Relaxed structures: AgCu2SbS4

One point defect at a time was put into AgCu2SbS4: Ag vacancy; Cu interstitial. The perfect cell has 32 atoms. Its lattice was held, and the atoms relaxed.

A neutral Ag vacancy in AgCu2SbS4 (I-42m), 32-atom cell, relaxed in r2SCAN:
{"group": "I-4m2", "cell": {"a": 7.889, "c": 21.426}, "sites": [["Ag", "2b", 0, 0, 0.5], ["Ag", "2c", 0, 0.5, 0.25], ["Ag", "2d", 0, 0.5, 0.75], ["Cu", "16j", 0.2436, 0.25, 0.1222], ["S", "8i", 0, 0.2393, 0.8199], ["S", "8i", 0, 0.2419, 0.3214], ["S", "8i", 0, 0.2487, 0.0643], ["S", "8i", 0, 0.262, 0.5693], ["Sb", "4e", 0, 0, 0.2509], ["Sb", "4f", 0, 0.5, 0.0025]]}

A neutral Ag vacancy in AgCu2SbS4 (I-42m), 32-atom cell, relaxed in PBEsol:
{"group": "I-4m2", "cell": {"a": 7.776, "c": 21.428}, "sites": [["Ag", "2b", 0, 0, 0.5], ["Ag", "2c", 0, 0.5, 0.25], ["Ag", "2d", 0, 0.5, 0.75], ["Cu", "16j", 0.2437, 0.2501, 0.1224], ["S", "8i", 0, 0.243, 0.0648], ["S", "8i", 0, 0.2444, 0.8207], ["S", "8i", 0, 0.2471, 0.322], ["S", "8i", 0, 0.2573, 0.5698], ["Sb", "4e", 0, 0, 0.2508], ["Sb", "4f", 0, 0.5, 0.0028]]}

A neutral Cu interstitial in AgCu2SbS4 (I-42m), 32-atom cell, relaxed in r2SCAN:
33
Lattice="5.5781 5.5781 0 -5.5781 5.5781 0 0 5.5781 10.7129" pbc="T T T"
Sb 2.721 8.345 0.04
Ag 0.093 10.973 0.146
S -1.54 4.171 1.474
S 1.319 7.031 1.477
S -4.225 7.056 1.515
S -1.568 9.717 1.516
Cu -0.122 2.81 2.635
Cu 2.681 5.614 2.639
Cu -2.897 5.594 2.655
Cu -0.103 8.392 2.654
S 1.189 4.3 3.778
S -1.426 6.918 3.789
S 4.145 6.926 3.759
S 1.292 9.778 3.816
Ag -2.938 8.428 5.067
Ag 2.727 8.335 5.299
Sb -0.068 11.145 5.29
Sb -0.109 5.596 5.359
S 1.348 6.863 6.843
S 4.198 9.721 6.842
S -1.451 9.699 6.87
S 1.378 12.522 6.872
Cu -2.136 7.638 7.405
Cu 0.128 8.376 7.988
Cu 2.714 10.959 8.019
Cu -2.826 11.094 8.043
Cu -0.026 13.897 8.034
S -1.509 12.581 9.14
S -4.18 9.669 9.217
S 1.36 9.71 9.285
S -1.422 6.907 9.403
Sb 2.746 8.322 10.708
Ag -0.121 11.191 10.695

A neutral Cu interstitial in AgCu2SbS4 (I-42m), 32-atom cell, relaxed in PBEsol:
33
Lattice="5.4985 5.4985 0 -5.4985 5.4985 0 0 5.4985 10.7141" pbc="T T T"
Sb -2.772 8.174 0.017
Sb 2.689 8.212 0.025
Ag 0.11 10.814 0.113
S -1.542 4.173 1.483
S 1.228 6.946 1.493
S -4.256 6.969 1.534
S -1.553 9.659 1.509
Cu -2.931 5.529 2.645
Cu 2.563 5.545 2.636
Cu -0.182 2.817 2.658
Cu -0.161 8.304 2.652
S 4.028 6.837 3.728
S -1.499 6.87 3.742
S 1.141 4.242 3.81
S 1.273 9.6 3.829
Ag -2.928 8.344 5.108
Ag 2.699 8.212 5.3
Sb -0.069 11.01 5.28
Sb -0.16 5.587 5.39
S 4.138 9.513 6.847
S 1.413 6.778 6.867
S -1.371 9.54 6.866
S 1.403 12.299 6.9
Cu -1.976 7.42 7.273
Cu -2.728 10.912 8.034
Cu 0.024 13.681 8.026
Cu 0.167 8.203 8.06
Cu 2.754 10.77 8.082
S -1.429 12.372 9.121
S -4.113 9.554 9.188
S -1.341 6.782 9.338
S 1.347 9.588 9.318
Ag -0.115 11.02 10.706
